Relaxed structures: V2SeTe3

One point defect at a time was put into V2SeTe3: Se-on-Te antisite (site 2 of 3); Te vacancy (site 3 of 3). The perfect cell has 24 atoms. Its lattice was held, and the atoms relaxed.

A neutral Se-on-Te antisite (site 2 of 3) in V2SeTe3 (P3m1), 24-atom cell, spin-polarized, relaxed in PBE+D3(BJ) (VASP):
{"group": "P3m1", "cell": {"a": 6.954, "c": 13.03}, "sites": [["Se", "1a", 0, 0, 0.1241], ["Se", "1b", "1/3", "2/3", 0.6347], ["Se", "3d", 0.5002, 0.0005, 0.1241], ["Te", "1a", 0, 0, 0.3763], ["Te", "1b", "1/3", "2/3", 0.8928], ["Te", "3d", 0.0013, 0.5007, 0.3767], ["Te", "3d", 0.334, 0.167, 0.6179], ["Te", "3d", 0.3342, 0.1671, 0.8871], ["V", "1a", 0, 0, 0.7524], ["V", "1b", "1/3", "2/3", 0.2364], ["V", "3d", 0.008, 0.504, 0.7514], ["V", "3d", 0.3336, 0.1668, 0.2373]]}

A neutral Te vacancy (site 3 of 3) in V2SeTe3 (P3m1), 24-atom cell, spin-polarized, relaxed in PBE+D3(BJ) (VASP):
{"group": "P3m1", "cell": {"a": 6.954, "c": 13.03}, "sites": [["Se", "1a", 0, 0, 0.2731], ["Se", "3d", 0.0087, 0.5043, 0.1113], ["Te", "1b", "1/3", "2/3", 0.6131], ["Te", "1b", "1/3", "2/3", 0.8813], ["Te", "3d", 0.0014, 0.5007, 0.3755], ["Te", "3d", 0.3317, 0.1659, 0.6118], ["Te", "3d", 0.3338, 0.1669, 0.8832], ["V", "1a", 0, 0, 0.7485], ["V", "1b", "1/3", "2/3", 0.2339], ["V", "3d", 0.3935, 0.1967, 0.2293], ["V", "3d", 0.5009, 0.0018, 0.747]]}
